Relaxed structures from a DFT study of Y on Mo's site in MoS2 (P63/mmc)

They can include metastable forms and reference structures, such as a clean host or a free molecule. Learned potentials proposed many of the starting structures, and made any amorphous part.

A periodic cell (Mo17S36Y, charge -1), relaxed in r2SCAN+rVV10:
54
Lattice="9.5196 0 0 4.7598 8.2442 0 0 0 12.4361" pbc="T T T"
S 1.752 0.822 1.498
S 7.768 0.823 1.489
S 4.759 0.911 1.545
S 9.519 3.857 1.504
S 7.955 6.426 1.538
S 11.095 6.42 1.542
S 3.173 3.668 1.568
S 6.363 3.665 1.57
S 4.765 6.433 1.571
Mo 3.215 1.804 3.104
Mo 6.29 1.805 3.104
Y 9.504 1.817 3.101
Mo 4.763 4.584 3.104
Mo 11.101 4.634 3.105
Mo 7.937 4.651 3.105
Mo 6.41 7.294 3.103
Mo 9.517 7.327 3.105
Mo 12.636 7.291 3.104
S 3.174 3.667 4.641
S 6.362 3.664 4.638
S 4.766 6.432 4.637
S 1.75 0.821 4.707
S 7.771 0.822 4.718
S 4.76 0.909 4.665
S 9.519 3.853 4.706
S 7.954 6.425 4.671
S 11.096 6.418 4.668
S 3.174 1.831 7.77
S 6.346 1.831 7.769
S 9.52 1.832 7.771
S 4.76 4.58 7.77
S 7.932 4.579 7.77
S 11.106 4.58 7.769
S 6.347 7.328 7.771
S 9.521 7.329 7.77
S 12.692 7.328 7.769
Mo 1.592 0.92 9.326
Mo 4.764 0.921 9.325
Mo 7.937 0.92 9.325
Mo 3.177 3.668 9.325
Mo 6.35 3.668 9.325
Mo 9.524 3.669 9.324
Mo 4.764 6.416 9.324
Mo 7.937 6.416 9.325
Mo 11.111 6.416 9.325
S 3.173 1.832 10.881
S 6.345 1.831 10.881
S 9.519 1.833 10.879
S 4.759 4.58 10.88
S 7.933 4.58 10.879
S 11.106 4.581 10.88
S 6.346 7.329 10.88
S 9.52 7.329 10.88
S 12.692 7.329 10.88

A periodic cell (Mo17S36Y, charge -1, atomic moments summing to 1.7 μB), relaxed in r2SCAN+rVV10:
54
Lattice="9.5196 0 0 4.7598 8.2442 0 0 0 12.4361" pbc="T T T"
S 1.762 0.816 1.483
S 7.786 0.834 1.483
S 4.775 0.905 1.529
S 9.524 3.859 1.484
S 7.956 6.417 1.525
S 11.093 6.437 1.529
S 3.148 3.652 1.577
S 6.345 3.672 1.567
S 4.764 6.431 1.573
Mo 3.244 1.779 3.106
Mo 6.294 1.816 3.104
Y 9.524 1.827 3.105
Mo 4.743 4.581 3.105
Mo 7.911 4.642 3.105
Mo 11.083 4.669 3.105
Mo 6.418 7.271 3.104
Mo 9.518 7.329 3.105
Mo 12.635 7.299 3.105
S 3.148 3.652 4.633
S 6.345 3.672 4.642
S 4.765 6.43 4.637
S 1.763 0.815 4.727
S 7.787 0.832 4.727
S 4.777 0.903 4.682
S 9.524 3.858 4.727
S 7.956 6.416 4.685
S 11.094 6.435 4.681
S 3.174 1.831 7.769
S 6.346 1.832 7.77
S 9.519 1.832 7.769
S 4.758 4.58 7.768
S 7.932 4.579 7.77
S 11.106 4.58 7.769
S 6.345 7.328 7.771
S 9.519 7.329 7.771
S 12.693 7.329 7.769
Mo 1.591 0.92 9.324
Mo 4.764 0.921 9.325
Mo 7.938 0.92 9.324
Mo 3.177 3.668 9.324
Mo 6.349 3.668 9.324
Mo 9.524 3.669 9.324
Mo 4.763 6.415 9.324
Mo 7.936 6.416 9.324
Mo 11.111 6.416 9.323
S 3.173 1.832 10.88
S 6.347 1.832 10.88
S 9.519 1.832 10.879
S 4.758 4.58 10.88
S 7.932 4.579 10.877
S 11.106 4.581 10.879
S 6.345 7.327 10.879
S 9.52 7.327 10.878
S 12.692 7.328 10.879

A periodic cell (Mo17S36Y, charge +1, atomic moments summing to 1.7 μB), relaxed in r2SCAN+rVV10:
54
Lattice="9.5196 0 0 4.7598 8.2442 0 0 0 12.4361" pbc="T T T"
S 1.762 0.811 1.494
S 7.775 0.823 1.491
S 4.771 0.902 1.53
S 9.52 3.874 1.5
S 7.96 6.423 1.522
S 11.092 6.429 1.529
S 3.157 3.655 1.575
S 6.361 3.663 1.572
S 4.765 6.425 1.568
Mo 3.238 1.78 3.103
Mo 6.283 1.8 3.112
Y 9.515 1.827 3.106
Mo 4.757 4.579 3.106
Mo 7.92 4.668 3.111
Mo 11.093 4.664 3.106
Mo 6.415 7.272 3.101
Mo 9.519 7.33 3.106
Mo 12.633 7.289 3.099
S 3.154 3.658 4.635
S 6.358 3.666 4.643
S 4.763 6.428 4.639
S 1.766 0.813 4.713
S 7.772 0.827 4.72
S 4.765 0.902 4.681
S 9.515 3.872 4.715
S 7.955 6.433 4.689
S 11.095 6.433 4.681
S 3.174 1.829 7.774
S 6.346 1.829 7.774
S 9.52 1.83 7.774
S 4.76 4.578 7.775
S 7.933 4.578 7.773
S 11.105 4.578 7.772
S 6.346 7.326 7.776
S 9.519 7.328 7.775
S 12.693 7.328 7.773
Mo 1.592 0.921 9.324
Mo 4.765 0.921 9.325
Mo 7.938 0.921 9.324
Mo 3.178 3.668 9.323
Mo 6.352 3.669 9.323
Mo 9.525 3.67 9.323
Mo 4.765 6.418 9.324
Mo 7.937 6.416 9.324
Mo 11.112 6.417 9.322
S 3.171 1.832 10.875
S 6.346 1.832 10.874
S 9.518 1.833 10.873
S 4.757 4.581 10.873
S 7.931 4.581 10.872
S 11.105 4.582 10.873
S 6.345 7.329 10.874
S 9.519 7.328 10.872
S 12.69 7.33 10.873

A periodic cell (Mo17S36Y, atomic moments summing to 0.9 μB), relaxed in r2SCAN+rVV10:
54
Lattice="9.5196 0 0 4.7598 8.2442 0 0 0 12.4361" pbc="T T T"
S 1.758 0.814 1.499
S 7.788 0.823 1.497
S 4.771 0.913 1.55
S 9.528 3.837 1.506
S 7.976 6.414 1.529
S 11.1 6.413 1.538
S 3.191 3.667 1.569
S 6.365 3.665 1.566
S 4.777 6.447 1.57
Mo 3.225 1.813 3.106
Mo 6.301 1.816 3.107
Y 9.522 1.806 3.125
Mo 4.772 4.598 3.103
Mo 7.947 4.637 3.107
Mo 11.102 4.627 3.106
Mo 6.446 7.285 3.1
Mo 9.528 7.321 3.103
Mo 12.634 7.288 3.101
S 3.192 3.671 4.639
S 6.362 3.668 4.644
S 4.778 6.447 4.634
S 1.774 0.806 4.721
S 7.774 0.815 4.725
S 4.77 0.91 4.659
S 9.529 3.85 4.716
S 7.974 6.418 4.678
S 11.101 6.417 4.667
S 3.175 1.831 7.771
S 6.345 1.83 7.771
S 9.52 1.831 7.771
S 4.759 4.579 7.772
S 7.933 4.579 7.771
S 11.106 4.579 7.77
S 6.347 7.328 7.772
S 9.52 7.329 7.772
S 12.693 7.329 7.771
Mo 1.592 0.921 9.324
Mo 4.764 0.921 9.325
Mo 7.937 0.921 9.324
Mo 3.177 3.669 9.324
Mo 6.351 3.669 9.325
Mo 9.524 3.67 9.323
Mo 4.764 6.418 9.324
Mo 7.937 6.417 9.324
Mo 11.111 6.417 9.323
S 3.171 1.833 10.879
S 6.346 1.833 10.878
S 9.519 1.834 10.876
S 4.758 4.582 10.876
S 7.933 4.582 10.875
S 11.105 4.583 10.876
S 6.346 7.331 10.877
S 9.519 7.329 10.877
S 12.69 7.33 10.877

A periodic cell (Mo17S36Y, charge -3), relaxed in r2SCAN+rVV10:
54
Lattice="9.5196 0 0 4.7598 8.2442 0 0 0 12.4361" pbc="T T T"
S 1.738 0.838 1.47
S 7.784 0.834 1.464
S 4.764 0.908 1.524
S 9.525 3.837 1.47
S 7.948 6.424 1.547
S 11.098 6.426 1.529
S 3.17 3.664 1.572
S 6.357 3.665 1.569
S 4.765 6.428 1.573
Mo 3.226 1.798 3.105
Mo 6.285 1.806 3.103
Y 9.509 1.822 3.103
Mo 4.761 4.583 3.104
Mo 7.935 4.634 3.103
Mo 11.1 4.641 3.103
Mo 6.394 7.302 3.106
Mo 9.522 7.332 3.105
Mo 12.64 7.29 3.106
S 3.169 3.664 4.636
S 6.359 3.665 4.636
S 4.764 6.426 4.64
S 1.738 0.837 4.74
S 7.785 0.833 4.744
S 4.766 0.906 4.685
S 9.525 3.834 4.737
S 7.949 6.422 4.662
S 11.098 6.424 4.68
S 3.174 1.832 7.767
S 6.346 1.831 7.766
S 9.519 1.834 7.765
S 4.76 4.582 7.761
S 7.931 4.579 7.768
S 11.106 4.58 7.766
S 6.343 7.327 7.767
S 9.519 7.33 7.766
S 12.693 7.332 7.764
Mo 1.591 0.92 9.323
Mo 4.764 0.92 9.326
Mo 7.938 0.92 9.325
Mo 3.18 3.669 9.325
Mo 6.347 3.667 9.324
Mo 9.524 3.669 9.326
Mo 4.762 6.414 9.325
Mo 7.936 6.416 9.325
Mo 11.111 6.417 9.323
S 3.173 1.831 10.885
S 6.349 1.83 10.886
S 9.52 1.832 10.884
S 4.761 4.579 10.888
S 7.93 4.578 10.882
S 11.107 4.581 10.882
S 6.344 7.328 10.882
S 9.52 7.327 10.884
S 12.693 7.329 10.883

A periodic cell (Mo17S36Y, charge -2, atomic moments summing to 0.8 μB), relaxed in r2SCAN+rVV10:
54
Lattice="9.5196 0 0 4.7598 8.2442 0 0 0 12.4361" pbc="T T T"
S 1.744 0.83 1.483
S 7.775 0.828 1.477
S 4.761 0.909 1.535
S 9.521 3.847 1.487
S 7.952 6.425 1.541
S 11.096 6.422 1.536
S 3.172 3.667 1.57
S 6.361 3.665 1.57
S 4.765 6.43 1.571
Mo 3.22 1.803 3.104
Mo 6.288 1.807 3.104
Y 9.507 1.82 3.103
Mo 4.762 4.584 3.104
Mo 7.936 4.644 3.104
Mo 11.101 4.636 3.105
Mo 6.403 7.297 3.104
Mo 9.519 7.329 3.105
Mo 12.639 7.29 3.104
S 3.173 3.666 4.639
S 6.361 3.664 4.638
S 4.766 6.429 4.639
S 1.744 0.829 4.724
S 7.777 0.827 4.731
S 4.761 0.907 4.674
S 9.521 3.844 4.722
S 7.952 6.424 4.668
S 11.097 6.42 4.673
S 3.174 1.832 7.768
S 6.346 1.832 7.768
S 9.52 1.833 7.768
S 4.76 4.581 7.766
S 7.932 4.58 7.769
S 11.106 4.58 7.768
S 6.345 7.328 7.769
S 9.519 7.329 7.769
S 12.693 7.329 7.767
Mo 1.591 0.92 9.325
Mo 4.764 0.921 9.325
Mo 7.937 0.92 9.325
Mo 3.178 3.668 9.325
Mo 6.349 3.668 9.325
Mo 9.524 3.669 9.325
Mo 4.763 6.415 9.325
Mo 7.936 6.416 9.325
Mo 11.111 6.416 9.324
S 3.173 1.832 10.883
S 6.347 1.831 10.883
S 9.52 1.832 10.882
S 4.76 4.58 10.883
S 7.932 4.579 10.88
S 11.107 4.58 10.881
S 6.345 7.328 10.881
S 9.52 7.328 10.881
S 12.693 7.329 10.881

A periodic cell (Mo37S76Y, charge -1), relaxed in r2SCAN+rVV10:
114
Lattice="-11.1062 -8.2442 0 1.5866 -13.7404 0 -3.1732 -5.4962 12.4361" pbc="T T T"
S -9.519 -18.091 1.513
S -4.787 -15.597 1.548
S -1.653 -15.628 1.55
S -7.922 -15.486 1.549
S -3.246 -12.854 1.549
S -0.194 -12.935 1.511
S -9.526 -12.782 1.545
S -6.345 -12.821 1.54
S -7.864 -10.123 1.547
S -4.72 -10.086 1.547
S -9.318 -7.44 1.515
S -6.259 -7.359 1.548
S -3.138 -7.33 1.549
S -0.011 -7.237 1.546
S -1.596 -4.548 1.549
S -6.372 -18.337 1.574
S -1.558 -10.086 1.573
S -11.108 -10.042 1.573
S -4.778 -4.604 1.55
Mo -6.241 -20.205 3.108
Y -9.522 -20.148 3.106
Mo -4.783 -17.425 3.108
Mo -7.928 -17.291 3.107
Mo -3.22 -14.685 3.108
Mo -0.093 -14.713 3.108
Mo -9.522 -14.591 3.107
Mo -6.338 -14.628 3.107
Mo -1.681 -11.954 3.107
Mo -11.112 -11.875 3.108
Mo -7.913 -11.922 3.108
Mo -4.781 -11.914 3.107
Mo -9.424 -9.217 3.108
Mo -6.291 -9.184 3.108
Mo -3.141 -9.165 3.108
Mo -0.005 -9.043 3.107
Mo -4.717 -6.429 3.108
Mo -1.585 -6.365 3.108
Mo -3.207 -3.687 3.108
S -6.372 -18.337 4.641
S -1.557 -10.087 4.641
S -11.109 -10.042 4.642
S -7.734 -21.179 4.7
S -3.191 -18.344 4.666
S -9.519 -18.092 4.7
S -4.787 -15.597 4.668
S -1.653 -15.628 4.665
S -11.116 -15.482 4.668
S -7.922 -15.487 4.665
S -3.245 -12.854 4.666
S -0.194 -12.935 4.703
S -9.526 -12.782 4.67
S -6.345 -12.821 4.675
S -7.864 -10.123 4.668
S -4.72 -10.087 4.668
S -6.259 -7.359 4.669
S -3.138 -7.33 4.666
S -1.596 -4.548 4.666
S -11.107 -22.902 7.77
S -9.518 -20.152 7.764
S -6.343 -20.152 7.769
S -11.107 -17.402 7.768
S -7.93 -17.402 7.767
S -4.757 -17.405 7.771
S -1.585 -17.405 7.776
S -12.692 -14.654 7.773
S -9.519 -14.656 7.771
S -6.344 -14.656 7.771
S -3.171 -14.656 7.771
S -11.107 -11.908 7.773
S -7.933 -11.909 7.771
S -4.76 -11.908 7.77
S -1.588 -11.907 7.768
S -9.519 -9.162 7.769
S -6.346 -9.159 7.769
S -3.172 -9.159 7.769
S -4.758 -6.411 7.773
Mo -9.52 -23.816 9.327
Mo -11.107 -21.068 9.322
Mo -7.932 -21.069 9.323
Mo -12.693 -18.321 9.325
Mo -9.519 -18.32 9.321
Mo -6.346 -18.321 9.325
Mo -3.173 -18.322 9.331
Mo -11.106 -15.573 9.326
Mo -7.932 -15.572 9.327
Mo -4.759 -15.573 9.326
Mo -1.586 -15.572 9.33
Mo -12.692 -12.824 9.332
Mo -9.519 -12.824 9.327
Mo -6.346 -12.824 9.327
Mo -3.173 -12.824 9.326
Mo -7.933 -10.077 9.326
Mo -4.76 -10.076 9.325
Mo -6.346 -7.329 9.326
Mo -3.173 -7.329 9.327
S -11.104 -22.896 10.883
S -7.933 -22.899 10.882
S -12.692 -20.152 10.881
S -9.519 -20.151 10.877
S -6.345 -20.151 10.882
S -11.105 -17.405 10.879
S -7.933 -17.404 10.88
S -4.761 -17.403 10.884
S -1.586 -17.403 10.889
S -12.692 -14.658 10.885
S -9.519 -14.656 10.883
S -6.344 -14.656 10.883
S -3.174 -14.654 10.884
S -11.103 -11.906 10.886
S -7.932 -11.907 10.883
S -4.76 -11.906 10.882
S -6.346 -9.16 10.882
S -3.173 -9.16 10.883
S -4.759 -6.414 10.885

A periodic cell (Mo37S76Y, atomic moments summing to 0.9 μB), relaxed in r2SCAN+rVV10:
114
Lattice="-11.1062 -8.2442 0 1.5866 -13.7404 0 -3.1732 -5.4962 12.4361" pbc="T T T"
S -9.511 -18.097 1.516
S -4.779 -15.591 1.546
S -1.653 -15.625 1.542
S -7.913 -15.489 1.549
S -3.242 -12.851 1.542
S -0.192 -12.937 1.512
S -9.518 -12.776 1.543
S -6.337 -12.816 1.54
S -7.85 -10.117 1.543
S -4.707 -10.077 1.545
S -9.316 -7.431 1.515
S -6.254 -7.348 1.55
S -3.128 -7.326 1.546
S -0.001 -7.23 1.546
S -4.767 -4.599 1.548
S -1.583 -4.542 1.548
S -6.353 -18.327 1.569
S -1.542 -10.088 1.579
S -11.101 -10.026 1.579
Y -9.516 -20.155 3.118
Mo -6.235 -20.184 3.109
Mo -4.767 -17.418 3.108
Mo -7.91 -17.297 3.109
Mo -3.214 -14.682 3.108
Mo -0.108 -14.724 3.109
Mo -9.511 -14.586 3.108
Mo -6.332 -14.625 3.107
Mo -1.693 -11.958 3.11
Mo -11.1 -11.87 3.107
Mo -7.907 -11.915 3.107
Mo -4.771 -11.906 3.108
Mo -9.394 -9.206 3.109
Mo -6.279 -9.18 3.108
Mo -3.129 -9.157 3.108
Mo 0.02 -9.029 3.109
Mo -4.705 -6.425 3.108
Mo -1.581 -6.363 3.108
Mo -3.197 -3.683 3.107
S -6.352 -18.327 4.648
S -1.543 -10.088 4.64
S -11.1 -10.027 4.637
S -7.723 -21.175 4.708
S -3.179 -18.34 4.667
S -9.511 -18.09 4.708
S -4.78 -15.591 4.67
S -1.654 -15.627 4.674
S -11.107 -15.472 4.67
S -7.913 -15.487 4.667
S -3.244 -12.852 4.675
S -0.197 -12.94 4.712
S -9.518 -12.776 4.672
S -6.338 -12.816 4.674
S -7.849 -10.118 4.673
S -4.708 -10.077 4.67
S -6.253 -7.349 4.667
S -3.128 -7.326 4.67
S -1.583 -4.542 4.667
S -11.107 -22.904 7.772
S -9.519 -20.153 7.765
S -6.343 -20.152 7.769
S -11.107 -17.402 7.769
S -7.931 -17.402 7.769
S -4.758 -17.405 7.773
S -1.586 -17.405 7.778
S -12.692 -14.654 7.774
S -9.519 -14.656 7.772
S -6.345 -14.656 7.773
S -3.171 -14.657 7.774
S -11.107 -11.908 7.773
S -7.933 -11.909 7.772
S -4.759 -11.908 7.772
S -1.588 -11.907 7.77
S -9.519 -9.162 7.77
S -6.346 -9.16 7.771
S -3.171 -9.159 7.771
S -4.758 -6.411 7.774
Mo -9.519 -23.816 9.327
Mo -11.106 -21.069 9.322
Mo -7.931 -21.069 9.322
Mo -12.692 -18.32 9.326
Mo -9.519 -18.319 9.321
Mo -6.346 -18.32 9.325
Mo -3.173 -18.321 9.331
Mo -11.105 -15.572 9.327
Mo -7.932 -15.572 9.327
Mo -4.759 -15.572 9.328
Mo -1.586 -15.572 9.331
Mo -12.692 -12.824 9.332
Mo -9.519 -12.824 9.327
Mo -6.345 -12.824 9.327
Mo -3.172 -12.824 9.327
Mo -7.933 -10.076 9.326
Mo -4.759 -10.075 9.326
Mo -6.346 -7.328 9.326
Mo -3.172 -7.327 9.328
S -11.104 -22.897 10.883
S -7.933 -22.899 10.88
S -12.691 -20.153 10.88
S -9.518 -20.152 10.875
S -6.347 -20.153 10.88
S -11.104 -17.405 10.879
S -7.933 -17.405 10.879
S -4.762 -17.404 10.883
S -1.586 -17.405 10.889
S -12.691 -14.658 10.884
S -9.519 -14.656 10.882
S -6.344 -14.656 10.882
S -3.174 -14.655 10.884
S -11.103 -11.907 10.884
S -7.932 -11.908 10.882
S -4.759 -11.907 10.881
S -6.346 -9.16 10.881
S -3.173 -9.159 10.882
S -4.76 -6.415 10.884

A periodic cell (Mo37S76Y, charge -3), relaxed in r2SCAN+rVV10:
114
Lattice="-11.1062 -8.2442 0 1.5866 -13.7404 0 -3.1732 -5.4962 12.4361" pbc="T T T"
S -9.52 -18.122 1.48
S -1.638 -15.611 1.547
S -7.93 -15.511 1.546
S -0.17 -12.922 1.48
S -9.524 -12.79 1.55
S -6.347 -12.823 1.543
S -3.226 -12.85 1.545
S -7.884 -10.107 1.544
S -9.346 -7.426 1.478
S -6.285 -7.353 1.546
S -0.007 -7.261 1.545
S -6.366 -18.334 1.573
S -4.785 -15.591 1.552
S -4.73 -10.087 1.55
S -1.563 -10.086 1.574
S -11.109 -10.049 1.574
S -3.146 -7.331 1.552
S -4.777 -4.601 1.552
S -1.596 -4.553 1.552
Y -9.516 -20.15 3.108
Mo -6.259 -20.185 3.108
Mo -4.776 -17.419 3.108
Mo -7.92 -17.314 3.108
Mo -3.21 -14.678 3.108
Mo -0.072 -14.71 3.109
Mo -9.522 -14.607 3.108
Mo -6.35 -14.633 3.108
Mo -11.112 -11.884 3.108
Mo -7.913 -11.913 3.108
Mo -4.775 -11.92 3.108
Mo -1.671 -11.941 3.108
Mo -9.447 -9.214 3.108
Mo -6.306 -9.179 3.108
Mo -3.15 -9.165 3.108
Mo -0.013 -9.064 3.108
Mo -4.729 -6.432 3.108
Mo -1.582 -6.375 3.108
Mo -3.205 -3.678 3.108
S -6.367 -18.334 4.643
S -1.562 -10.086 4.642
S -11.109 -10.049 4.643
S -7.76 -21.166 4.738
S -3.19 -18.341 4.664
S -9.52 -18.122 4.736
S -4.785 -15.591 4.665
S -1.638 -15.611 4.67
S -11.113 -15.505 4.671
S -7.93 -15.512 4.67
S -0.17 -12.921 4.736
S -9.524 -12.79 4.667
S -6.347 -12.823 4.673
S -3.226 -12.85 4.671
S -7.883 -10.107 4.672
S -4.73 -10.087 4.666
S -6.286 -7.353 4.67
S -3.145 -7.332 4.665
S -1.596 -4.554 4.664
S -11.106 -22.903 7.769
S -9.519 -20.152 7.761
S -6.343 -20.149 7.768
S -11.108 -17.403 7.768
S -7.929 -17.404 7.768
S -4.757 -17.404 7.771
S -1.586 -17.404 7.775
S -12.693 -14.653 7.771
S -9.52 -14.655 7.769
S -6.345 -14.656 7.77
S -3.171 -14.656 7.77
S -11.107 -11.908 7.77
S -7.933 -11.909 7.77
S -4.759 -11.907 7.77
S -1.587 -11.907 7.767
S -9.519 -9.161 7.767
S -6.345 -9.159 7.769
S -3.173 -9.159 7.768
S -4.759 -6.409 7.771
Mo -9.519 -23.817 9.326
Mo -11.106 -21.069 9.322
Mo -7.932 -21.069 9.321
Mo -12.693 -18.321 9.327
Mo -9.52 -18.32 9.321
Mo -6.345 -18.319 9.329
Mo -3.173 -18.321 9.332
Mo -11.106 -15.573 9.326
Mo -7.933 -15.572 9.325
Mo -4.759 -15.572 9.327
Mo -1.586 -15.572 9.331
Mo -12.692 -12.824 9.332
Mo -9.52 -12.825 9.328
Mo -6.346 -12.825 9.327
Mo -3.172 -12.824 9.326
Mo -7.933 -10.076 9.325
Mo -4.759 -10.076 9.327
Mo -6.346 -7.328 9.327
Mo -3.173 -7.329 9.326
S -11.103 -22.898 10.884
S -7.932 -22.898 10.883
S -12.691 -20.153 10.884
S -9.518 -20.152 10.878
S -6.347 -20.153 10.883
S -11.105 -17.406 10.882
S -7.935 -17.404 10.881
S -4.76 -17.402 10.887
S -1.585 -17.403 10.892
S -12.693 -14.658 10.885
S -9.519 -14.657 10.885
S -6.346 -14.656 10.885
S -3.174 -14.655 10.886
S -11.104 -11.906 10.886
S -7.932 -11.907 10.883
S -4.759 -11.908 10.884
S -6.346 -9.16 10.883
S -3.173 -9.16 10.885
S -4.758 -6.414 10.886

A periodic cell (Mo37S76Y, charge -2, atomic moments summing to 0.8 μB), relaxed in r2SCAN+rVV10:
114
Lattice="-11.1062 -8.2442 0 1.5866 -13.7404 0 -3.1732 -5.4962 12.4361" pbc="T T T"
S -9.519 -18.104 1.498
S -1.646 -15.619 1.549
S -7.926 -15.498 1.548
S -3.235 -12.852 1.547
S -0.184 -12.929 1.496
S -9.525 -12.786 1.548
S -6.346 -12.822 1.542
S -7.874 -10.116 1.546
S -4.725 -10.087 1.549
S -9.331 -7.433 1.498
S -6.272 -7.356 1.546
S -0.009 -7.249 1.546
S -6.369 -18.335 1.574
S -4.786 -15.594 1.55
S -1.561 -10.086 1.574
S -11.109 -10.045 1.574
S -3.142 -7.33 1.551
S -4.777 -4.602 1.551
S -1.596 -4.551 1.551
Mo -6.249 -20.196 3.108
Y -9.521 -20.149 3.108
Mo -4.779 -17.421 3.108
Mo -7.925 -17.301 3.108
Mo -3.215 -14.681 3.108
Mo -0.082 -14.712 3.108
Mo -9.522 -14.599 3.108
Mo -6.344 -14.631 3.108
Mo -11.112 -11.88 3.108
Mo -7.913 -11.918 3.108
Mo -4.778 -11.917 3.108
Mo -1.676 -11.947 3.108
Mo -9.436 -9.215 3.108
Mo -6.298 -9.181 3.108
Mo -3.146 -9.164 3.108
Mo -0.009 -9.054 3.108
Mo -4.723 -6.431 3.108
Mo -1.583 -6.37 3.108
Mo -3.206 -3.682 3.108
S -6.369 -18.335 4.642
S -1.56 -10.086 4.643
S -11.109 -10.046 4.643
S -7.745 -21.173 4.718
S -3.191 -18.343 4.665
S -9.519 -18.105 4.718
S -4.786 -15.594 4.667
S -1.645 -15.619 4.668
S -11.115 -15.494 4.67
S -7.926 -15.498 4.668
S -3.235 -12.852 4.669
S -0.183 -12.929 4.72
S -9.525 -12.786 4.668
S -6.346 -12.822 4.675
S -7.874 -10.116 4.67
S -4.725 -10.087 4.667
S -6.272 -7.356 4.67
S -3.142 -7.331 4.666
S -1.596 -4.551 4.666
S -11.106 -22.903 7.769
S -9.518 -20.152 7.763
S -6.343 -20.15 7.769
S -11.108 -17.402 7.768
S -7.93 -17.403 7.768
S -4.757 -17.405 7.771
S -1.586 -17.404 7.776
S -12.693 -14.654 7.772
S -9.519 -14.655 7.77
S -6.345 -14.656 7.771
S -3.171 -14.656 7.771
S -11.107 -11.908 7.772
S -7.933 -11.909 7.771
S -4.76 -11.907 7.77
S -1.588 -11.906 7.768
S -9.519 -9.162 7.768
S -6.346 -9.159 7.769
S -3.172 -9.159 7.769
S -4.758 -6.41 7.772
Mo -9.519 -23.817 9.327
Mo -11.106 -21.069 9.322
Mo -7.932 -21.069 9.322
Mo -12.694 -18.321 9.326
Mo -9.519 -18.32 9.321
Mo -6.345 -18.32 9.327
Mo -3.173 -18.321 9.332
Mo -11.106 -15.573 9.327
Mo -7.932 -15.572 9.326
Mo -4.759 -15.572 9.326
Mo -1.586 -15.572 9.331
Mo -12.692 -12.824 9.332
Mo -9.519 -12.825 9.328
Mo -6.346 -12.825 9.327
Mo -3.173 -12.824 9.326
Mo -7.933 -10.077 9.326
Mo -4.76 -10.076 9.326
Mo -6.346 -7.328 9.327
Mo -3.173 -7.329 9.327
S -11.103 -22.897 10.883
S -7.932 -22.899 10.883
S -12.691 -20.152 10.882
S -9.518 -20.151 10.878
S -6.346 -20.152 10.883
S -11.105 -17.405 10.881
S -7.934 -17.404 10.881
S -4.76 -17.402 10.885
S -1.586 -17.403 10.891
S -12.692 -14.658 10.885
S -9.519 -14.656 10.884
S -6.345 -14.656 10.884
S -3.174 -14.654 10.885
S -11.103 -11.906 10.886
S -7.932 -11.907 10.884
S -4.759 -11.907 10.883
S -6.346 -9.16 10.883
S -3.173 -9.16 10.884
S -4.759 -6.414 10.886

A periodic cell (Mo17S36Y, charge +1), relaxed in HSE06:
54
Lattice="9.5196 0 0 4.7598 8.2442 0 0 0 12.4361" pbc="T T T"
S 1.767 0.808 1.513
S 7.766 0.819 1.512
S 4.767 0.898 1.545
S 9.518 3.88 1.518
S 7.959 6.425 1.537
S 11.088 6.428 1.543
S 3.156 3.654 1.595
S 6.362 3.657 1.594
S 4.761 6.428 1.59
Mo 3.246 1.776 3.104
Mo 6.271 1.789 3.112
Y 9.515 1.827 3.106
Mo 4.761 4.58 3.105
Mo 7.922 4.681 3.11
Mo 11.094 4.674 3.107
Mo 6.424 7.268 3.101
Mo 9.519 7.33 3.106
Mo 12.619 7.283 3.099
S 3.154 3.657 4.616
S 6.361 3.66 4.621
S 4.76 6.43 4.617
S 1.77 0.81 4.695
S 7.765 0.822 4.699
S 4.763 0.897 4.668
S 9.515 3.879 4.696
S 7.955 6.433 4.674
S 11.091 6.432 4.666
S 3.176 1.831 7.794
S 6.346 1.83 7.793
S 9.521 1.831 7.792
S 4.761 4.579 7.793
S 7.934 4.58 7.792
S 11.107 4.579 7.792
S 6.348 7.327 7.794
S 9.52 7.329 7.793
S 12.695 7.329 7.792
Mo 1.592 0.92 9.325
Mo 4.765 0.921 9.326
Mo 7.938 0.921 9.324
Mo 3.178 3.669 9.323
Mo 6.352 3.669 9.323
Mo 9.525 3.669 9.323
Mo 4.765 6.418 9.324
Mo 7.938 6.417 9.324
Mo 11.111 6.417 9.322
S 3.172 1.833 10.856
S 6.348 1.834 10.855
S 9.52 1.834 10.855
S 4.759 4.582 10.854
S 7.933 4.582 10.853
S 11.107 4.584 10.853
S 6.347 7.33 10.855
S 9.521 7.329 10.854
S 12.692 7.33 10.854

A periodic cell (Mo17S36Y, net moment 1 μB), relaxed in HSE06:
54
Lattice="9.5196 0 0 4.7598 8.2442 0 0 0 12.4361" pbc="T T T"
S 1.765 0.821 1.511
S 7.779 0.817 1.509
S 9.532 3.846 1.52
S 11.094 6.414 1.548
S 4.767 0.907 1.555
S 3.191 3.668 1.585
S 6.373 3.657 1.589
S 4.769 6.439 1.591
S 7.967 6.421 1.556
Mo 3.238 1.807 3.105
Mo 6.281 1.797 3.106
Y 9.522 1.808 3.12
Mo 4.781 4.585 3.104
Mo 11.116 4.637 3.105
Mo 7.961 4.651 3.106
Mo 6.432 7.299 3.103
Mo 9.534 7.327 3.104
Mo 12.621 7.277 3.103
S 3.192 3.668 4.625
S 6.372 3.657 4.622
S 4.769 6.438 4.617
S 1.775 0.816 4.707
S 7.769 0.811 4.71
S 4.767 0.905 4.654
S 9.533 3.856 4.7
S 7.967 6.423 4.652
S 11.095 6.415 4.66
S 3.176 1.833 7.791
S 6.346 1.833 7.791
S 9.521 1.833 7.789
S 4.761 4.581 7.79
S 7.934 4.581 7.79
S 11.108 4.581 7.79
S 6.348 7.329 7.792
S 9.52 7.33 7.79
S 12.694 7.329 7.79
Mo 1.591 0.921 9.325
Mo 4.764 0.921 9.325
Mo 7.937 0.921 9.324
Mo 3.178 3.67 9.324
Mo 6.35 3.669 9.324
Mo 9.524 3.669 9.323
Mo 4.764 6.417 9.324
Mo 7.937 6.417 9.324
Mo 11.111 6.418 9.323
S 3.174 1.835 10.858
S 6.347 1.834 10.858
S 9.52 1.834 10.858
S 4.761 4.583 10.859
S 7.934 4.582 10.857
S 11.107 4.583 10.857
S 6.347 7.33 10.858
S 9.521 7.33 10.858
S 12.693 7.33 10.857
